Trigonal TaPtS3Se from first principles

The starting structure is that of PtS2 (P-3m1), with 1/4 of the S replaced by Se and 1/2 of the Pt replaced by Ta in one ordered arrangement.

We optimised the atoms and lattice with plane-wave r2SCAN+rVV10 in our DFT code, keeping the symmetry. For comparison we relaxed it with rVV10 (our DFT code).

Computing times, on virtual CPUs of a shared AMD EPYC server
Method | k-points | One run
r2SCAN+rVV10 (our DFT code) | 12×12×3 | 62 s on 1 CPU
r2SCAN+rVV10 (VASP) | 12×12×3 | not given
rVV10 (our DFT code) | 12×12×3 | 42 s on 1 CPU
r2SCAN+rVV10+SOC (VASP) | 12×12×3 | not given
r2SCAN (our DFT code) | 12×12×3 | 42 s on 1 CPU
HSE06 (our DFT code) | 10×10×3 | 2.6 min on 4 CPUs
One run is the wall time to compute the 6-atom cell from scratch, at fixed geometry with those k-points, plus any analysis of its bands, orbitals and charges, which differs between methods.

The formation energy's elemental references include the S8 molecule. The density of states is a broadened average over interpolated bands, and can be 20% or more from the value at the Fermi level itself.

data_TaPtS3Se
_symmetry_space_group_name_H-M 'P3m1'
_symmetry_Int_Tables_number 156
_cell_length_a 3.489
_cell_length_b 3.489
_cell_length_c 11.449
_cell_angle_alpha 90
_cell_angle_beta 90
_cell_angle_gamma 120
loop_
_atom_site_label
_atom_site_fract_x
_atom_site_fract_y
_atom_site_fract_z
S1 0.6667 0.3333 0.1063
S2 0 0 0.8857
S3 0.6667 0.3333 0.6361
Se1 0 0 0.3661
Ta1 0.3333 0.6667 0.5097
Pt1 0.3333 0.6667 0.996

Formation energy (eV/atom): r2SCAN+rVV10 gives −0.792, rVV10 gives −0.686
Volume per atom (Å³): r2SCAN+rVV10 gives 20.12, rVV10 gives 20.64
Bulk modulus (GPa): r2SCAN+rVV10 gives 46, rVV10 gives 48
Density of states at E_F (states/eV per atom): r2SCAN+rVV10 gives 0.34, rVV10 gives 0.38
Shear modulus (GPa): r2SCAN+rVV10 gives 30, rVV10 gives 28
Highest phonon at Γ (cm⁻¹): rVV10 gives 332

It has no band gap in r2SCAN+rVV10, and the states at the Fermi level are mainly Ta d. It has none in HSE06 either.

At 0 K, rVV10 finds no imaginary vibration at the zone centre.